Crystal record: MgCd3Te3S (Cm)

MgCd3Te3S was derived from MgCd3Te4 (I-42m) by replacing 25% of the Te by S in an ordered pattern.

Method
Our DFT code relaxed the cell in HSE06, with our DFT code's soft PAW datasets, plane waves to 420 eV, Gaussian smearing of 0.02 eV, and energies, forces and stresses corrected to twice the k-points along each axis by r2SCAN's change. A copy was also relaxed with r2SCAN (our DFT code).

Computing times, on virtual CPUs of a shared AMD EPYC server
Method | k-points | One run
HSE06 (our DFT code) | 4×4×4 | 2.2 min on 2 CPUs
r2SCAN (our DFT code) | 6×6×6 | 3.3 min on 1 CPU
HSEsol (our DFT code) | 3×3×3 | 59 s on 2 CPUs
G0W0@PBEsol (VASP) | 3×3×3 | not given
evGW@r2SCAN (VASP) | 2×2×2 | not given
One run is the wall time to compute the 8-atom cell from scratch, at fixed geometry with those k-points, plus any analysis of its bands, orbitals and charges, which differs between methods. Semilocal runs correct the energies, forces and stresses of HSE06 (our DFT code) and HSEsol (our DFT code) for a coarse k-mesh, and a single run's time leaves them out.

Spin-orbit coupling is left out of the properties listed below, though the crystal holds Te. The formation energy's elemental references include the S8 molecule.

Structure
{"space_group": "Cm (No. 8)", "abc_angstrom": [9.002, 8.995, 7.768], "angles": [90, 125.34, 90], "sites": [["Mg", "2a", 0.0126, 0, 0.9785], ["Cd", "2a", 0.4766, 0, 0.9898], ["Cd", "4b", 0.0056, 0.2329, 0.5144], ["S", "2a", 0.1234, 0, 0.7537], ["Te", "4b", 0.1226, 0.2446, 0.2468], ["Te", "2a", 0.6309, 0, 0.7556]]}

Stability
At 0 K, HSE06 finds no imaginary vibration at the zone centre. Its HSE06 energy of mixing from MgCd3Te4 and MgCd3S4 in the I-42m structure is +19 meV/atom.

Properties
Property | Method and value
Band gap (eV) | HSE06 gives 1.88, r2SCAN gives 1.53
Formation energy (eV/atom) | HSE06 gives −0.759, r2SCAN gives −0.757
Volume per atom (Å³) | HSE06 gives 32.07, r2SCAN gives 32.01

In HSE06 the gap is direct. evGW@r2SCAN tends to overestimate gaps. The self-consistent evGW@r2SCAN in the program VASP gives a band gap of 2.28 eV. PBEsol in our DFT code disagrees on the band gap, giving 1.00 eV.